Relaxed structures: MoCoZn2

Shear strain was applied to MoCoZn2 between [001] and [110]. The strain is the decrease of the right angle between them, in hundredths of a radian. Only the atoms relaxed in the strained cells.

MoCoZn2 (P4/mmm), spin-polarized, relaxed in PBE (Quantum ESPRESSO):
{"group": "P4/mmm", "cell": {"a": 2.615, "c": 7.961}, "sites": [["Co", "1b", 0, 0, 0.5], ["Mo", "1a", 0, 0, 0], ["Zn", "2h", 0.5, 0.5, 0.2692]]}

MoCoZn2 (P4/mmm), +2.25% shear strain between [001] and [110], spin-polarized, relaxed in PBE (Quantum ESPRESSO):
{"group": "C2/m", "cell": {"a": 3.698, "b": 3.698, "c": 7.962, "beta": 91.29}, "sites": [["Co", "2c", 0, 0, 0.5], ["Mo", "2a", 0, 0, 0], ["Zn", "4i", 0.0004, 0.5, 0.2692]]}

MoCoZn2 (P4/mmm), +4.5% shear strain between [001] and [110], spin-polarized, relaxed in PBE (Quantum ESPRESSO):
{"group": "C2/m", "cell": {"a": 3.699, "b": 3.698, "c": 7.964, "beta": 92.58}, "sites": [["Co", "2c", 0, 0, 0.5], ["Mo", "2a", 0, 0, 0], ["Zn", "4i", 0.0008, 0.5, 0.2692]]}

MoCoZn2 (P4/mmm), +6.75% shear strain between [001] and [110], spin-polarized, relaxed in PBE (Quantum ESPRESSO):
{"group": "C2/m", "cell": {"a": 3.7, "b": 3.698, "c": 7.966, "beta": 93.87}, "sites": [["Co", "2c", 0, 0, 0.5], ["Mo", "2a", 0, 0, 0], ["Zn", "4i", 0.0012, 0.5, 0.2692]]}
